Orthorhombic SnPb5Si2 from first principles

SnPb5Si2 was modelled from SnGe5Si2 (Amm2; itself made from Ge by substitution) by replacing Ge by Pb.

How was it computed?
The geometry is from r2SCAN (our DFT code, 500 eV cutoff) under symmetry constraints. Values from the hybrid HSE06 (our DFT code), PBEsol (our DFT code) and the hybrid HISS (our DFT code) follow a separate relaxation.

Computing times, on virtual CPUs of a shared Intel Xeon server
Method | k-points | One run
r2SCAN (our DFT code) | 9×5×5 | 5 min on 2 CPUs
PBEsol (our DFT code) | 9×5×5 | 2.8 min on 2 CPUs
r2SCAN+SOC (our DFT code) | 9×5×5 | 2 min on 8 CPUs
HISS (our DFT code) | 9×5×5 | 2.6 min on 12 CPUs
HSE06 (our DFT code) | 9×5×5 | 2.4 min on 16 CPUs
One run is the wall time to compute the 8-atom cell from scratch, at fixed geometry with those k-points, plus any analysis of its bands, orbitals and charges, which differs between methods.

HSE06 tends to make a metal's bands too wide and its moments too large, so a GGA is often nearer to measurement. HISS tends to make a metal's bands too wide and its moments too large, so a GGA is often nearer to measurement. HISS is a doubly range-separated hybrid on PBE, with exact exchange only at middle range. The density of states is a broadened average over interpolated bands, and can be 20% or more from the value at the Fermi level itself.

Where are the atoms?
The crystal is orthorhombic (Amm2). Its primitive cell in extended XYZ format, in Å:
8
Lattice="4.588 0 0 0 4.5275 6.7143 0 -4.5275 6.7143" pbc="T T T"
Si 0 -2.218 5.055
Si 0 2.218 5.055
Pb 0 0 13.243
Pb 2.294 0 1.664
Pb 2.294 -2.262 3.556
Pb 2.294 2.262 3.556
Pb 2.294 0 8.333
Sn 0 0 6.538

What does the calculation predict?
Method | Formation energy (eV/atom) | Volume per atom (Å³) | Density of states at E_F (states/eV per atom) | Highest phonon at Γ (cm⁻¹)
r2SCAN | 0.297 | 34.87 | 0.18 | 286
HSE06 | 0.345 | 34.58 | 0.14 | n/a
PBEsol | 0.371 | 34.37 | 0.23 | 283
HISS | n/a | 33.74 | 0.10 | n/a

It has no band gap in r2SCAN, and the states at the Fermi level are mainly Pb p. It has none in HISS or HSE06 either. VdW-DF2 in the program VASP disagrees on the volume per atom, giving 40.16 Å³. The machine-learned potential MACE-MPA-0 has no result, as it relaxes the crystal to another structure.

What is known of its stability?
At 0 K, r2SCAN finds no imaginary vibration at the zone centre. In r2SCAN it is unstable against its elements.